NaRu3Si2 (P6/mmm)

NaRu3Si2 was derived from LaRu3Si2 (P6/mmm) by replacing La by Na.

Method
VASP relaxed the cell in PBEsol, with PBE PAW potentials (Na_pv, Si, Ru_pv), a 520 eV cutoff, Gaussian smearing of 0.1 eV. That geometry also served for r2SCAN (VASP). A copy was also relaxed with the machine-learned potential PET-OMat-S.

Computing times, on virtual CPUs of a shared server
Method | k-points | One run
PBEsol (VASP) | 8×8×10 | 2.1 min on 2 CPUs
r2SCAN (VASP) | 8×8×10 | 4.1 min on 2 CPUs
PET-OMat-S | n/a | under 1 s on 1 CPU
One run is the wall time to compute the 6-atom cell from scratch, at fixed geometry with those k-points, plus any analysis of its bands, orbitals and charges, which differs between methods.

A machine-learned potential finds that this structure, once disturbed, distorts and gains at least 61 meV per atom. The density of states is a broadened average over interpolated bands, and can be 20% or more from the value at the Fermi level itself. Bulk NaRu3Si2 was computed with parallel spins. At its relaxed geometry under PBEsol, the lower of two antiparallel starts ends within 15 meV per magnetic atom, so the true order is left open.

Structure
{"space_group": "P6/mmm (No. 191)", "abc_angstrom": [5.469, 5.469, 3.659], "angles": [90, 90, 120], "sites": [["Si", "2c", 0.3333, 0.6667, 0], ["Ru", "3g", 0, 0.5, 0.5], ["Na", "1a", 0, 0, 0]]}

Stability
At 0 K, PET-OMat-S finds it unstable, with imaginary vibration at the zone centre (down to 111i cm⁻¹).

Properties
Property | PBEsol | PET-OMat-S | r2SCAN
Formation energy (eV/atom) | −0.024 | −0.071 | n/a
Spin moment per atom (μB) | 0.23 | n/a | 0.39
Volume per atom (Å³) | 15.80 | 16.18 | n/a
Bulk modulus (GPa) | n/a | 149 | n/a
Density of states at E_F (states/eV per atom) | 1.01 | n/a | 0.70

It has no band gap in PBEsol, and the states at the Fermi level are mainly Ru d.